SrPbDySbO6 (F-43m)

This crystal was modelled from SrCaDySbO6 (F-43m) by replacing Ca by Ba, then replacing Ba by Pb.

We optimised the atoms and lattice with plane-wave PBE in VASP, keeping the symmetry. For comparison we relaxed it with the machine-learned potential SevenNet-0.

Computing times, on virtual CPUs of a shared server
Method | k-points | One run
PBE (VASP) | 6×6×6 | 3.3 min on 8 CPUs
r2SCAN+D3(BJ) (VASP) | 6×6×6 | 53 min on 1 CPU
SevenNet-0 | n/a | under 1 s on 1 CPU
One run is the wall time to compute the 10-atom cell from scratch, at fixed geometry with those k-points, plus any analysis of its bands, orbitals and charges, which differs between methods.

A machine-learned potential finds that this structure, once disturbed, distorts and gains at least 49 meV per atom. The density of states is a broadened average over interpolated bands, and can be 20% or more from the value at the Fermi level itself. PBE often misses the gap of magnetic compounds like this one. PBE: Without U the 4f levels lie too near the Fermi level. The spins were started parallel, and another order may lie lower.

The crystal is cubic, F-43m (No. 216), with a = 8.417 Å. Its sites are O 24f (0, 0, 0.263); Pb 4d (1/4, 1/4, 3/4); Sr 4c (1/4, 1/4, 1/4); Sb 4b (0, 0, 1/2); Dy 4a (0, 0, 0).

Property | Method and value
Formation energy (eV/atom) | PBE gives −2.190, SevenNet-0 gives −2.285
Spin moment per atom (μB) | PBE gives 0.50
Volume per atom (Å³) | PBE gives 14.91, SevenNet-0 gives 14.81
Density of states at E_F (states/eV per atom) | PBE gives 0.66

It has no band gap in PBE, and the states at the Fermi level are mainly Dy f.

At 0 K, SevenNet-0 finds it unstable, with imaginary vibration at the zone centre (down to 164i cm⁻¹).